Relaxed structures: Nb5Fe

In Nb5Fe, one Fe atom in 4 was replaced by Ni or Os. All runs used one cell of 24 atoms, in which the atoms and the lattice relaxed.

Nb5Fe (P4/mmm), spin-polarized, relaxed in PBEsol:
{"group": "P4/mmm", "cell": {"a": 3.195, "c": 9.583}, "sites": [["Fe", "1d", 0.5, 0.5, 0.5], ["Nb", "1a", 0, 0, 0], ["Nb", "2g", 0, 0, 0.3475], ["Nb", "2h", 0.5, 0.5, 0.1726]]}

Ni substituting for Fe in Nb5Fe (P4/mmm), 1 in 4, spin-polarized, relaxed in PBEsol:
{"group": "I4/mmm", "cell": {"a": 6.414, "c": 19.044}, "sites": [["Fe", "2a", 0, 0, 0], ["Fe", "4c", 0, 0.5, 0], ["Nb", "4e", 0, 0, 0.1647], ["Nb", "4e", 0, 0, 0.3375], ["Nb", "8f", 0.25, 0.25, 0.25], ["Nb", "8g", 0, 0.5, 0.1632], ["Nb", "16m", 0.248, 0.248, 0.0762], ["Ni", "2b", 0, 0, 0.5]]}

Ni substituting for Fe in Nb5Fe (P4/mmm), 1 in 4, spin-polarized, relaxed in r2SCAN:
{"group": "I4/mmm", "cell": {"a": 6.504, "c": 19.207}, "sites": [["Fe", "2a", 0, 0, 0], ["Fe", "4c", 0, 0.5, 0], ["Nb", "4e", 0, 0, 0.1645], ["Nb", "4e", 0, 0, 0.3371], ["Nb", "8f", 0.25, 0.25, 0.25], ["Nb", "8g", 0, 0.5, 0.1637], ["Nb", "16m", 0.2493, 0.2493, 0.0769], ["Ni", "2b", 0, 0, 0.5]]}

Os substituting for Fe in Nb5Fe (P4/mmm), 1 in 4, spin-polarized, relaxed in PBEsol:
{"group": "I4/mmm", "cell": {"a": 6.406, "c": 19.263}, "sites": [["Fe", "2a", 0, 0, 0], ["Fe", "4c", 0, 0.5, 0], ["Nb", "4e", 0, 0, 0.1646], ["Nb", "4e", 0, 0, 0.3354], ["Nb", "8f", 0.25, 0.25, 0.25], ["Nb", "8g", 0, 0.5, 0.164], ["Nb", "16m", 0.248, 0.248, 0.0773], ["Os", "2b", 0, 0, 0.5]]}

Os substituting for Fe in Nb5Fe (P4/mmm), 1 in 4, spin-polarized, relaxed in r2SCAN:
{"group": "I4/mmm", "cell": {"a": 6.483, "c": 19.48}, "sites": [["Fe", "2a", 0, 0, 0], ["Fe", "4c", 0, 0.5, 0], ["Nb", "4e", 0, 0, 0.1646], ["Nb", "4e", 0, 0, 0.3349], ["Nb", "8f", 0.25, 0.25, 0.25], ["Nb", "8g", 0, 0.5, 0.1646], ["Nb", "16m", 0.2495, 0.2495, 0.0778], ["Os", "2b", 0, 0, 0.5]]}
